Relaxed structures: CdSb2TiS6

One point defect at a time was put into CdSb2TiS6: Sb vacancy (site 1 of 2); Sb vacancy (site 2 of 2). The perfect cell has 30 atoms. Its lattice was held, and the atoms relaxed.

A neutral Sb vacancy (site 1 of 2) in CdSb2TiS6 (R3), 30-atom cell, relaxed in PBEsol (GPAW):
29
Lattice="-6.6627 0 0 3.3314 -5.7701 0 0 0 17.2774" pbc="T T T"
Sb 0 0 0.214
Cd 0 -3.847 1.033
S 1.436 -5.742 1.973
S -2.359 -4.143 1.973
S 0.923 -1.656 1.973
Sb -3.331 -1.923 3.396
Ti 0 0 3.663
S -4.037 -3.887 4.896
S -1.278 -1.552 4.896
S -4.679 -0.33 4.896
Sb 0 -3.847 6.178
Cd -3.331 -1.923 7.511
S 1.073 -5.438 7.814
S -1.915 -3.981 7.814
S 0.841 -2.122 7.814
Ti 0 -3.847 9.395
S -1.051 -5.746 10.498
S 2.17 -3.807 10.498
S -1.12 -1.987 10.498
Sb -3.331 -1.923 11.759
Cd 0 0 11.879
S -2.585 -3.683 13.475
S -5.229 -1.69 13.475
S -2.18 -0.397 13.475
Sb 0 -3.847 14.599
Ti -3.331 -1.923 15.131
S -0.708 -5.745 16.269
S 1.998 -3.511 16.269
S -1.29 -2.284 16.269

A neutral Sb vacancy (site 2 of 2) in CdSb2TiS6 (R3), 30-atom cell, relaxed in PBEsol (GPAW):
29
Lattice="-6.6627 0 0 3.3314 -5.7701 0 0 0 17.2774" pbc="T T T"
Cd 0 -3.847 1.06
S -2.478 -3.98 1.998
S -5.539 -1.635 1.998
S -1.977 -0.156 1.998
Sb -3.331 -1.923 3.223
Ti 0 0 3.419
S -4.043 -3.856 4.801
S -1.302 -1.573 4.801
S -4.649 -0.341 4.801
Sb 0 -3.847 5.922
Cd -3.331 -1.923 6.809
S 0.908 -5.492 7.733
S -1.879 -3.81 7.733
S 0.971 -2.238 7.733
Sb 0 0 9.01
Ti 0 -3.847 9.409
S -1.3 -5.417 10.609
S 2.01 -4.188 10.609
S -0.709 -1.936 10.609
Sb -3.331 -1.923 11.685
Cd 0 0 12.705
S -2.375 -3.536 13.503
S -5.207 -1.945 13.503
S -2.413 -0.288 13.503
Sb 0 -3.847 14.883
Ti -3.331 -1.923 15.249
S -0.757 -5.758 16.334
S 2.033 -3.547 16.334
S -1.277 -2.236 16.334
